Tetragonal Hf2TiC2O from first principles

This crystal was built from Zr2TiN2O (I4/mmm; itself made from ZrN by substitution) by replacing Zr by Hf, then replacing N by C.

How was it computed?
GPAW relaxed the cell in PBEsol, with GPAW's PBE PAW data sets, plane waves to 850 eV, Gaussian smearing of 0.1 eV. A copy was also relaxed with the machine-learned potential SevenNet-0.

Computing times, on virtual CPUs of a shared server
Method | k-points | One run
PBEsol (GPAW) | 11×11×11 | 6.4 min on 8 CPUs
r2SCAN (VASP) | 11×11×11 | not given
SevenNet-0 | n/a | under 1 s on 1 CPU
One run is the wall time to compute the 6-atom cell from scratch, at fixed geometry with those k-points, plus any analysis of its bands, orbitals and charges, which differs between methods.

The formation energy's elemental references include diamond-cubic C. The density of states is a broadened average over interpolated bands, and can be 20% or more from the value at the Fermi level itself.

What does the calculation predict?
Property | PBEsol | SevenNet-0
Formation energy (eV/atom) | −1.504 | −1.496
Volume per atom (Å³) | 11.46 | 11.59
Bulk modulus (GPa) | n/a | 232
Density of states at E_F (states/eV per atom) | 0.32 | n/a

It has no band gap in PBEsol, and the states at the Fermi level are mainly Ti d and Hf d.

What is known of its stability?
At 0 K, SevenNet-0 finds it unstable, with imaginary vibration in a supercell of 24 atoms (down to 77i cm⁻¹).

Where are the atoms?
data_Hf2TiC2O
_symmetry_space_group_name_H-M 'I4/mmm'
_symmetry_Int_Tables_number 139
_cell_length_a 3.21
_cell_length_b 3.21
_cell_length_c 13.346
_cell_angle_alpha 90
_cell_angle_beta 90
_cell_angle_gamma 90
loop_
_atom_site_label
_atom_site_fract_x
_atom_site_fract_y
_atom_site_fract_z
C1 0 0 0.1599
O1 0 0 0.5
Ti1 0 0 0
Hf1 0 0 0.3339